Relaxed structures: Ca3GeS4

In Ca3GeS4, every Ge atom was replaced by Sn or Pb. Each began in the structure of Ca3GeS4, and the atoms and the lattice relaxed within its symmetry.

Ca3GeS4 (Pmm2), relaxed in rev-vdW-DF2 (VASP):
{"group": "Pmm2", "cell": {"a": 3.956, "b": 11.282, "c": 4.008}, "sites": [["Ca", "1a", 0, 0, 0.995], ["Ca", "2h", 0.5, 0.2524, 0.4911], ["Ge", "1b", 0, 0.5, 0.0222], ["S", "1c", 0.5, 0, 0.4948], ["S", "1d", 0.5, 0.5, 0.4298], ["S", "2g", 0, 0.2526, 0.9928]]}

Ca3GeS4 (Pmm2), relaxed in LDA (CP2K):
{"group": "Pmm2", "cell": {"a": 3.896, "b": 11.111, "c": 3.946}, "sites": [["Ca", "1a", 0, 0, 0.9965], ["Ca", "2h", 0.5, 0.2529, 0.4923], ["Ge", "1b", 0, 0.5, 0.0179], ["S", "1c", 0.5, 0, 0.4962], ["S", "1d", 0.5, 0.5, 0.4266], ["S", "2g", 0, 0.2536, 0.9939]]}

Ca3SnS4 (P4/mmm), relaxed in PBEsol (our DFT code):
{"group": "P4/mmm", "cell": {"a": 4.006, "c": 11.366}, "sites": [["Ca", "1c", 0.5, 0.5, 0], ["Ca", "2g", 0, 0, 0.2491], ["S", "1a", 0, 0, 0], ["S", "1b", 0, 0, 0.5], ["S", "2h", 0.5, 0.5, 0.2468], ["Sn", "1d", 0.5, 0.5, 0.5]]}

Ca3SnS4 (P4/mmm), relaxed in r2SCAN (our DFT code):
{"group": "P4/mmm", "cell": {"a": 4.051, "c": 11.492}, "sites": [["Ca", "1a", 0, 0, 0], ["Ca", "2h", 0.5, 0.5, 0.2491], ["S", "1c", 0.5, 0.5, 0], ["S", "1d", 0.5, 0.5, 0.5], ["S", "2g", 0, 0, 0.2467], ["Sn", "1b", 0, 0, 0.5]]}

Ca3SnS4 (P4/mmm), relaxed in rev-vdW-DF2 (VASP):
{"group": "P4/mmm", "cell": {"a": 4.038, "c": 11.452}, "sites": [["Ca", "1a", 0, 0, 0], ["Ca", "2h", 0.5, 0.5, 0.249], ["S", "1c", 0.5, 0.5, 0], ["S", "1d", 0.5, 0.5, 0.5], ["S", "2g", 0, 0, 0.2462], ["Sn", "1b", 0, 0, 0.5]]}

Ca3SnS4 (P4/mmm), relaxed in LDA (CP2K):
{"group": "P4/mmm", "cell": {"a": 3.977, "c": 11.284}, "sites": [["Ca", "1a", 0, 0, 0], ["Ca", "2h", 0.5, 0.5, 0.2494], ["S", "1c", 0.5, 0.5, 0], ["S", "1d", 0.5, 0.5, 0.5], ["S", "2g", 0, 0, 0.2469], ["Sn", "1b", 0, 0, 0.5]]}

Ca3PbS4 (P4/mmm), relaxed in PBEsol (our DFT code):
{"group": "P4/mmm", "cell": {"a": 4.043, "c": 11.428}, "sites": [["Ca", "1a", 0, 0, 0], ["Ca", "2h", 0.5, 0.5, 0.2474], ["Pb", "1b", 0, 0, 0.5], ["S", "1c", 0.5, 0.5, 0], ["S", "1d", 0.5, 0.5, 0.5], ["S", "2g", 0, 0, 0.2438]]}

Ca3PbS4 (P4/mmm), relaxed in rev-vdW-DF2 (VASP):
{"group": "P4/mmm", "cell": {"a": 4.072, "c": 11.51}, "sites": [["Ca", "1a", 0, 0, 0], ["Ca", "2h", 0.5, 0.5, 0.2475], ["Pb", "1b", 0, 0, 0.5], ["S", "1c", 0.5, 0.5, 0], ["S", "1d", 0.5, 0.5, 0.5], ["S", "2g", 0, 0, 0.2435]]}

Ca3PbS4 (P4/mmm), relaxed in LDA (CP2K):
{"group": "P4/mmm", "cell": {"a": 4.001, "c": 11.326}, "sites": [["Ca", "1a", 0, 0, 0], ["Ca", "2h", 0.5, 0.5, 0.2484], ["Pb", "1b", 0, 0, 0.5], ["S", "1c", 0.5, 0.5, 0], ["S", "1d", 0.5, 0.5, 0.5], ["S", "2g", 0, 0, 0.2447]]}

Ca3SnS4 (Pmmm), held on the lattice of Ca3GeS4, relaxed in HSE06 (our DFT code):
{"group": "Pmmm", "cell": {"a": 3.962, "b": 4.04, "c": 11.326}, "sites": [["Ca", "1a", 0, 0, 0], ["Ca", "2t", 0.5, 0.5, 0.2491], ["S", "1f", 0.5, 0.5, 0], ["S", "1h", 0.5, 0.5, 0.5], ["S", "2q", 0, 0, 0.2469], ["Sn", "1c", 0, 0, 0.5]]}

Ca3SnS4 (Pmmm), held on the lattice of Ca3GeS4, relaxed in PBEsol (our DFT code):
{"group": "Pmmm", "cell": {"a": 3.926, "b": 3.976, "c": 11.189}, "sites": [["Ca", "1a", 0, 0, 0], ["Ca", "2t", 0.5, 0.5, 0.2491], ["S", "1f", 0.5, 0.5, 0], ["S", "1h", 0.5, 0.5, 0.5], ["S", "2q", 0, 0, 0.2468], ["Sn", "1c", 0, 0, 0.5]]}

Ca3SnS4 (Pmmm), held on the lattice of Ca3GeS4, relaxed in r2SCAN (our DFT code):
{"group": "Pmmm", "cell": {"a": 3.962, "b": 4.041, "c": 11.324}, "sites": [["Ca", "1a", 0, 0, 0], ["Ca", "2t", 0.5, 0.5, 0.2492], ["S", "1f", 0.5, 0.5, 0], ["S", "1h", 0.5, 0.5, 0.5], ["S", "2q", 0, 0, 0.2468], ["Sn", "1c", 0, 0, 0.5]]}

Ca3SnS4 (Pmmm), held on the lattice of Ca3GeS4, relaxed in rev-vdW-DF2 (VASP):
{"group": "Pmmm", "cell": {"a": 3.956, "b": 4.008, "c": 11.282}, "sites": [["Ca", "1a", 0, 0, 0], ["Ca", "2t", 0.5, 0.5, 0.249], ["S", "1f", 0.5, 0.5, 0], ["S", "1h", 0.5, 0.5, 0.5], ["S", "2q", 0, 0, 0.2463], ["Sn", "1c", 0, 0, 0.5]]}

Ca3SnS4 (Pmmm), held on the lattice of Ca3GeS4, relaxed in LDA (CP2K):
{"group": "Pmmm", "cell": {"a": 3.896, "b": 3.946, "c": 11.111}, "sites": [["Ca", "1a", 0, 0, 0], ["Ca", "2t", 0.5, 0.5, 0.2494], ["S", "1f", 0.5, 0.5, 0], ["S", "1h", 0.5, 0.5, 0.5], ["S", "2q", 0, 0, 0.2469], ["Sn", "1c", 0, 0, 0.5]]}
